Relaxed structures: ZnGeAs2

A uniaxial stress strained ZnGeAs2 along [100]. Positive strain is tensile. The atoms and the rest of the lattice relaxed, so that the only stress is the imposed one.

ZnGeAs2 (I-42d), +0.8% uniaxial strain along [100], relaxed in HSE06 (VASP):
{"group": "I2_12_12_1", "cell": {"a": 5.681, "b": 5.74, "c": 11.18}, "sites": [["As", "4a", 0.2463, 0.5, 0.25], ["As", "4b", 0.25, 0.0048, 0], ["Ge", "4c", 0, 0.25, 0.1252], ["Zn", "4c", 0, 0.25, 0.6247]]}

ZnGeAs2 (I-42d), +0.8% uniaxial strain along [100], relaxed in PBEsol (VASP):
{"group": "I2_12_12_1", "cell": {"a": 5.647, "b": 5.706, "c": 11.171}, "sites": [["As", "4a", 0.2484, 0.5, 0.75], ["As", "4b", 0.25, 0.0004, 0.5], ["Ge", "4c", 0, 0.25, 0.1252], ["Zn", "4c", 0, 0.25, 0.6247]]}

ZnGeAs2 (I-42d), +0.8% uniaxial strain along [100], relaxed in r2SCAN (VASP):
{"group": "I2_12_12_1", "cell": {"a": 5.661, "b": 5.719, "c": 11.179}, "sites": [["As", "4a", 0.2494, 0.5, 0.25], ["As", "4b", 0.25, 0.0017, 0], ["Ge", "4c", 0, 0.25, 0.1251], ["Zn", "4c", 0, 0.25, 0.6248]]}

ZnGeAs2 (I-42d), +1.6% uniaxial strain along [100], relaxed in HSE06 (VASP):
{"group": "I2_12_12_1", "cell": {"a": 5.668, "b": 5.786, "c": 11.152}, "sites": [["As", "4a", 0.2466, 0.5, 0.25], ["As", "4b", 0.25, 0.0056, 0], ["Ge", "4c", 0, 0.25, 0.1253], ["Zn", "4c", 0, 0.25, 0.6245]]}

ZnGeAs2 (I-42d), +1.6% uniaxial strain along [100], relaxed in PBEsol (VASP):
{"group": "I2_12_12_1", "cell": {"a": 5.633, "b": 5.751, "c": 11.142}, "sites": [["As", "4a", 0.248, 0.5, 0.75], ["As", "4b", 0.25, 0.0004, 0], ["Ge", "4c", 0, 0.25, 0.1253], ["Zn", "4c", 0, 0.25, 0.6245]]}

ZnGeAs2 (I-42d), +1.6% uniaxial strain along [100], relaxed in r2SCAN (VASP):
{"group": "I2_12_12_1", "cell": {"a": 5.649, "b": 5.765, "c": 11.15}, "sites": [["As", "4a", 0.2497, 0.5, 0.25], ["As", "4b", 0.25, 0.0025, 0], ["Ge", "4c", 0, 0.25, 0.1253], ["Zn", "4c", 0, 0.25, 0.6246]]}

ZnGeAs2 (I-42d), +2.4% uniaxial strain along [100], relaxed in HSE06 (VASP):
{"group": "I2_12_12_1", "cell": {"a": 5.657, "b": 5.831, "c": 11.126}, "sites": [["As", "4a", 0.2469, 0.5, 0.25], ["As", "4b", 0.25, 0.0064, 0], ["Ge", "4c", 0, 0.25, 0.1255], ["Zn", "4c", 0, 0.25, 0.6242]]}

ZnGeAs2 (I-42d), +2.4% uniaxial strain along [100], relaxed in PBEsol (VASP):
{"group": "I2_12_12_1", "cell": {"a": 5.619, "b": 5.797, "c": 11.114}, "sites": [["As", "4a", 0.2476, 0.5, 0.75], ["As", "4b", 0.25, 0.0012, 0], ["Ge", "4c", 0, 0.25, 0.1255], ["Zn", "4c", 0, 0.25, 0.6242]]}

ZnGeAs2 (I-42d), +2.4% uniaxial strain along [100], relaxed in r2SCAN (VASP):
{"group": "I2_12_12_1", "cell": {"a": 5.637, "b": 5.81, "c": 11.123}, "sites": [["As", "4a", 0.2499, 0.5, 0.75], ["As", "4b", 0.25, 0.0033, 0], ["Ge", "4c", 0, 0.25, 0.1255], ["Zn", "4c", 0, 0.25, 0.6242]]}

ZnGeAs2 (I-42d), +2.4% uniaxial strain along [100], other dimensions held, relaxed in HSE06 (VASP):
{"group": "I2_12_12_1", "cell": {"a": 5.695, "b": 5.831, "c": 11.209}, "sites": [["As", "4a", 0.2463, 0.5, 0.25], ["As", "4b", 0.25, 0.0063, 0], ["Ge", "4c", 0, 0.25, 0.1253], ["Zn", "4c", 0, 0.25, 0.6244]]}

ZnGeAs2 (I-42d), +2.4% uniaxial strain along [100], other dimensions held, relaxed in PBEsol (VASP):
{"group": "I2_12_12_1", "cell": {"a": 5.661, "b": 5.797, "c": 11.199}, "sites": [["As", "4a", 0.2482, 0.5, 0.75], ["As", "4b", 0.25, 0.0009, 0], ["Ge", "4c", 0, 0.25, 0.1254], ["Zn", "4c", 0, 0.25, 0.6244]]}

ZnGeAs2 (I-42d), +2.4% uniaxial strain along [100], other dimensions held, relaxed in r2SCAN (VASP):
{"group": "I2_12_12_1", "cell": {"a": 5.674, "b": 5.81, "c": 11.207}, "sites": [["As", "4a", 0.2494, 0.5, 0.25], ["As", "4b", 0.25, 0.003, 0], ["Ge", "4c", 0, 0.25, 0.1253], ["Zn", "4c", 0, 0.25, 0.6246]]}
